Relaxed structures: Au12CuIn3

In Au12CuIn3, one In atom in 6 (site 1 of 2) was replaced by Ga, Sn or Pb. All runs used one cell of 32 atoms, in which the atoms and the lattice relaxed.

Au12CuIn3 (P4/mmm), relaxed in HSE06:
{"group": "P4/mmm", "cell": {"a": 4.177, "c": 16.399}, "sites": [["Au", "1c", 0.5, 0.5, 0], ["Au", "1d", 0.5, 0.5, 0.5], ["Au", "2h", 0.5, 0.5, 0.2436], ["Au", "4i", 0, 0.5, 0.1164], ["Au", "4i", 0, 0.5, 0.3718], ["Cu", "1a", 0, 0, 0], ["In", "1b", 0, 0, 0.5], ["In", "2g", 0, 0, 0.2437]]}

Ga substituting for In (site 1 of 2) in Au12CuIn3 (P4/mmm), 1 in 6, relaxed in r2SCAN:
{"group": "I4/mmm", "cell": {"a": 5.874, "c": 32.789}, "sites": [["Au", "4c", 0, 0.5, 0], ["Au", "4d", 0, 0.5, 0.25], ["Au", "8g", 0, 0.5, 0.1273], ["Au", "16m", 0.247, 0.247, 0.0627], ["Au", "16m", 0.2495, 0.2495, 0.3082], ["Cu", "4e", 0, 0, 0.25], ["Ga", "2a", 0, 0, 0], ["In", "2b", 0, 0, 0.5], ["In", "4e", 0, 0, 0.1283], ["In", "4e", 0, 0, 0.373]]}

Ga substituting for In (site 1 of 2) in Au12CuIn3 (P4/mmm), 1 in 6, relaxed in PBEsol:
{"group": "I4/mmm", "cell": {"a": 5.827, "c": 32.453}, "sites": [["Au", "4c", 0, 0.5, 0], ["Au", "4d", 0, 0.5, 0.25], ["Au", "8g", 0, 0.5, 0.1274], ["Au", "16m", 0.2471, 0.2471, 0.0628], ["Au", "16m", 0.2496, 0.2496, 0.3082], ["Cu", "4e", 0, 0, 0.25], ["Ga", "2a", 0, 0, 0], ["In", "2b", 0, 0, 0.5], ["In", "4e", 0, 0, 0.1283], ["In", "4e", 0, 0, 0.3729]]}

Ga substituting for In (site 1 of 2) in Au12CuIn3 (P4/mmm), 1 in 6, relaxed in HSE06:
{"group": "I4/mmm", "cell": {"a": 5.888, "c": 32.74}, "sites": [["Au", "4c", 0, 0.5, 0], ["Au", "4d", 0, 0.5, 0.25], ["Au", "8g", 0, 0.5, 0.127], ["Au", "16m", 0.247, 0.247, 0.0626], ["Au", "16m", 0.2496, 0.2496, 0.3087], ["Cu", "4e", 0, 0, 0.2499], ["Ga", "2a", 0, 0, 0], ["In", "2b", 0, 0, 0.5], ["In", "4e", 0, 0, 0.128], ["In", "4e", 0, 0, 0.3732]]}

Sn substituting for In (site 1 of 2) in Au12CuIn3 (P4/mmm), 1 in 6, relaxed in r2SCAN:
{"group": "I4/mmm", "cell": {"a": 5.899, "c": 32.925}, "sites": [["Au", "4c", 0, 0.5, 0], ["Au", "4d", 0, 0.5, 0.25], ["Au", "8g", 0, 0.5, 0.1289], ["Au", "16m", 0.2487, 0.2487, 0.435], ["Au", "16m", 0.2497, 0.2497, 0.1925], ["Cu", "4e", 0, 0, 0.2501], ["In", "2b", 0, 0, 0.5], ["In", "4e", 0, 0, 0.1287], ["In", "4e", 0, 0, 0.3709], ["Sn", "2a", 0, 0, 0]]}

Sn substituting for In (site 1 of 2) in Au12CuIn3 (P4/mmm), 1 in 6, relaxed in PBEsol:
{"group": "I4/mmm", "cell": {"a": 5.845, "c": 32.651}, "sites": [["Au", "4c", 0, 0.5, 0], ["Au", "4d", 0, 0.5, 0.25], ["Au", "8g", 0, 0.5, 0.129], ["Au", "16m", 0.2489, 0.2489, 0.435], ["Au", "16m", 0.2497, 0.2497, 0.1925], ["Cu", "4e", 0, 0, 0.2501], ["In", "2b", 0, 0, 0.5], ["In", "4e", 0, 0, 0.1287], ["In", "4e", 0, 0, 0.3709], ["Sn", "2a", 0, 0, 0]]}

Sn substituting for In (site 1 of 2) in Au12CuIn3 (P4/mmm), 1 in 6, relaxed in HSE06:
{"group": "I4/mmm", "cell": {"a": 5.911, "c": 32.886}, "sites": [["Au", "4c", 0, 0.5, 0], ["Au", "4d", 0, 0.5, 0.25], ["Au", "8g", 0, 0.5, 0.1284], ["Au", "16m", 0.249, 0.249, 0.4353], ["Au", "16m", 0.2499, 0.2499, 0.192], ["Cu", "4e", 0, 0, 0.25], ["In", "2b", 0, 0, 0.5], ["In", "4e", 0, 0, 0.1285], ["In", "4e", 0, 0, 0.3713], ["Sn", "2a", 0, 0, 0]]}

Pb substituting for In (site 1 of 2) in Au12CuIn3 (P4/mmm), 1 in 6, relaxed in r2SCAN:
{"group": "I4/mmm", "cell": {"a": 5.929, "c": 32.895}, "sites": [["Au", "4c", 0, 0.5, 0], ["Au", "4d", 0, 0.5, 0.25], ["Au", "8g", 0, 0.5, 0.1306], ["Au", "16m", 0.245, 0.245, 0.4331], ["Au", "16m", 0.248, 0.248, 0.1931], ["Cu", "4e", 0, 0, 0.2507], ["In", "2b", 0, 0, 0.5], ["In", "4e", 0, 0, 0.1278], ["In", "4e", 0, 0, 0.3687], ["Pb", "2a", 0, 0, 0]]}

Pb substituting for In (site 1 of 2) in Au12CuIn3 (P4/mmm), 1 in 6, relaxed in PBEsol:
{"group": "I4/mmm", "cell": {"a": 5.872, "c": 32.617}, "sites": [["Au", "4c", 0, 0.5, 0], ["Au", "4d", 0, 0.5, 0.25], ["Au", "8g", 0, 0.5, 0.1304], ["Au", "16m", 0.2457, 0.2457, 0.4334], ["Au", "16m", 0.2484, 0.2484, 0.193], ["Cu", "4e", 0, 0, 0.2506], ["In", "2b", 0, 0, 0.5], ["In", "4e", 0, 0, 0.1281], ["In", "4e", 0, 0, 0.3692], ["Pb", "2a", 0, 0, 0]]}

Pb substituting for In (site 1 of 2) in Au12CuIn3 (P4/mmm), 1 in 6, relaxed in HSE06:
{"group": "I4/mmm", "cell": {"a": 5.933, "c": 32.936}, "sites": [["Au", "4c", 0, 0.5, 0], ["Au", "4d", 0, 0.5, 0.25], ["Au", "8g", 0, 0.5, 0.1299], ["Au", "16m", 0.2455, 0.2455, 0.4336], ["Au", "16m", 0.2482, 0.2482, 0.1926], ["Cu", "4e", 0, 0, 0.2507], ["In", "2b", 0, 0, 0.5], ["In", "4e", 0, 0, 0.1277], ["In", "4e", 0, 0, 0.3693], ["Pb", "2a", 0, 0, 0]]}
